Magnetic moments of Mn2Ni3O8 (C2/m)

The starting structure is that of Zn2Mn3O8 (C2/m), with Mn replaced by Ni, and Zn replaced by Mn.

VASP relaxed the atoms and the lattice in PBE+U, with PBE PAW potentials (O, Mn_pv, Ni_pv), a 520 eV cutoff, Gaussian smearing of 0.05 eV, U = 3.9 eV on Mn d, U = 6.2 eV on Ni d and 5×5×5 k-points along the computed cell's own vectors. r2SCAN was run once at that geometry, with no U, from the same starting spins. The spins are collinear and spin–orbit coupling is left out, so no moment has an orbital part. An atom's moment is the part within a sphere round it, so the atoms' moments needn't add up to the cell's. In a test, such moments on V to Ni lay typically 0.2 to 0.4 μB from measured ordered moments. In a test, a search of spin orders like the one below ended with antiparallel spins for three in four known antiferromagnets, and with parallel ones for seven in eight ferromagnets.

Computing times, on virtual CPUs of a shared server
Method | k-points | Work | Runs | Total CPU time
PBE+U (VASP) | 5×5×5 | 1 cell of 13 atoms, relaxed | 14 | 8.2 h
r2SCAN (VASP) | 5×5×5 | 1 cell of 13 atoms, fixed geometry | 1 | 22 min
A total includes any relaxation, mostly from another method's geometry, and further runs for band edges, spin states, other properties or references, whose cells and meshes can differ.

The atoms moved far, or the cell changed much in shape, as it relaxed. So its bonds may not be those of the starting structure. In a metal, r2SCAN tends to overstate moments. The PBE+U formation energy is against the pure elements, each relaxed by the same method but with no U on Mn or Ni. It includes the fitted corrections of Wang et al. (2021) that the Materials Project uses: −0.687 eV for each O, −1.668 eV for each Mn and −2.541 eV for each Ni. In a test on known compounds, such values lay typically 0.05 eV per atom from measured enthalpies, and over 0.18 in one case of ten. It doesn't show whether the crystal is stable against other compounds.

Property | Method and value
Net spin moment of the 13-atom cell | PBE+U gives 10.00 μB, r2SCAN gives 10.00 μB
Formation energy | PBE+U gives −1.344 eV/atom
Volume | PBE+U gives 10.18 Å³ per atom

In PBE+U the state given has parallel spins, and no gap or one of under 0.1 eV. Its spins started with sizes of 5 μB on Mn and 1 μB on Ni. The crystal was first relaxed from a start with parallel spins, and two other patterns of signs were then tried at that geometry. The first state is the one given. The nearest other had antiparallel spins that cancel, and lay 48 meV per atom of Mn or Ni above it. An order that wasn't tried may lie lower. The relaxation kept the symmetry of the atoms and their starting spins. Any distortions of under 0.02 Å were then averaged out.

The crystal is monoclinic (C2/m). Its 13-atom cell in extended XYZ format, in Å:
13
Lattice="4.6202 -2.8981 0.6038 4.6202 2.8981 0.6038 -0.3572 0 4.895" pbc="T T T"
O 5.432 0 2.262
O 3.451 0 3.841
O 0.888 0 1.61
O 7.995 0 4.492
O 3.232 -1.564 1.201
O 3.232 1.564 1.201
O 5.651 -1.564 4.901
O 5.651 1.564 4.901
Mn 2.195 0 5.168
Mn 6.688 0 0.935
Ni 0 0 0
Ni 4.442 1.449 3.051
Ni 4.442 -1.449 3.051

Spin moments in μB, in the same order of atoms:
PBE+U: −0.16 −0.16 −0.17 −0.17 −0.07 −0.07 −0.07 −0.07 3.30 3.30 1.17 1.59 1.59
r2SCAN: −0.02 −0.02 −0.04 −0.04 0.07 0.07 0.07 0.07 3.04 3.04 0.88 1.34 1.34